Computed properties of SnMo3SSe7 (P3m1)

This crystal was built from WMo3SSe7 (P3m1; itself made from MoSe2 by substitution) by replacing W by Sn.

Our DFT code relaxed the cell in rVV10, with our DFT code's soft PAW datasets, plane waves to 420 eV, Gaussian smearing of 0.1 eV. That geometry also served for the hybrid HSE06 (VASP).

Computing times, on virtual CPUs of a shared Intel Xeon server
Method | k-points | One run
rVV10 (our DFT code) | 10×10×1 | 1.9 min on 2 CPUs
HSE12s (VASP) | 6×6×1 | not given
HSE06 (VASP) | 10×10×1 | not given
One run is the wall time to compute the 12-atom cell from scratch, at fixed geometry with those k-points, plus any analysis of its bands, orbitals and charges, which differs between methods. HSE06 (VASP) takes its exact exchange from every second k-point along each axis.

The formation energy's elemental references include the S8 molecule. HSE06 tends to make a metal's bands too wide and its moments too large, so a GGA is often nearer to measurement. The density of states is a broadened average over interpolated bands, and can be 20% or more from the value at the Fermi level itself. The geometry comes from the rVV10 functional, which tends to make lattice constants too large, by up to about 3%.

Method | Formation energy (eV/atom) | Volume per atom (Å³) | Density of states within 0.4 eV of E_F (states/eV per atom)
rVV10 | −0.428 | 22.18 | 0.23
HSE06 | n/a | n/a | 0.17

It has no band gap in rVV10, and the states at the Fermi level are mainly Se p. It has none in HSE06 either. The tight-binding model GFN1-xTB disagrees on the volume per atom, giving 19.63 Å³.

The crystal is trigonal, P3m1 (No. 156), with a = 3.400 Å, c = 26.576 Å. Its sites are S 1b (1/3, 2/3, 0.3139); Se 1c (2/3, 1/3, 0.5533), 1b (1/3, 2/3, 0.7994), 1c (2/3, 1/3, 0.6792), 1b (1/3, 2/3, 0.9520), 1c (2/3, 1/3, 0.0724), 1c (2/3, 1/3, 0.1982), 1b (1/3, 2/3, 0.4339); Mo 1b (1/3, 2/3, 0.6162), 1b (1/3, 2/3, 0.1353), 1c (2/3, 1/3, 0.3704); Sn 1c (2/3, 1/3, 0.8758).